Computed properties of BaBi2Pb (P4/mmm)

This crystal was derived from LaPb3 (Pm-3m) by replacing 66.7% of the Pb by Bi in an ordered pattern, then replacing La by Ba.

The geometry is from PBEsol (VASP, 520 eV cutoff) under symmetry constraints. Values from the machine-learned potential PET-OMat-S and r2SCAN+rVV10 (VASP) follow a separate relaxation.

Computing times, on virtual CPUs of a shared AMD EPYC server
Method | k-points | One run
PBEsol (VASP) | 7×7×7 | 1.7 min on 1 CPU
r2SCAN+rVV10 (VASP) | 7×7×7 | 3.2 min on 1 CPU
PET-OMat-S | n/a | under 1 s on 1 CPU
One run is the wall time to compute the 4-atom cell from scratch, at fixed geometry with those k-points, plus any analysis of its bands, orbitals and charges, which differs between methods.

A machine-learned potential finds that this structure, once disturbed, distorts and gains at least 46 meV per atom. The Fermi velocity is from interpolated bands, which at times puts it 10 to 20% too low. The density of states is a broadened average over interpolated bands, and can be 20% or more from the value at the Fermi level itself.

Property | PBEsol | PET-OMat-S | r2SCAN+rVV10
Formation energy (eV/atom) | −0.510 | −0.414 | −0.549
Volume per atom (Å³) | 32.31 | 34.61 | 33.37
Bulk modulus (GPa) | 43 | 36 | 42
Density of states at E_F (states/eV per atom) | 0.66 | n/a | 0.61
Shear modulus (GPa) | 19 | 11 | 18
Debye temperature from elasticity (K) | 147 | 111 | 141
Highest phonon at Γ (cm⁻¹) | 117 | 105 | n/a
Mean Fermi velocity (10⁵ m/s) | 6.0 | n/a | 6.4

It has no band gap in PBEsol, and the states at the Fermi level are mainly Bi p and Pb p. With 9×10×9 k-points in place of 7×7×7, PBEsol gives a mean Fermi velocity of 6.6 × 10⁵ m/s. Local-orbital BLYP in the program SIESTA disagrees on the volume per atom, giving 38.40 Å³.

At 0 K, PBEsol finds no imaginary vibration at the zone centre, though local-orbital BLYP in the program SIESTA finds it unstable, with imaginary vibration at the zone centre (down to 41i cm⁻¹).

The crystal is tetragonal (P4/mmm). Its primitive cell in extended XYZ format, in Å:
4
Lattice="5.1049 0 0 0 4.959 0 0 0 5.1049" pbc="T T T"
Ba 0 0 0
Bi 0 2.479 2.552
Bi 2.552 2.479 0
Pb 2.552 0 2.552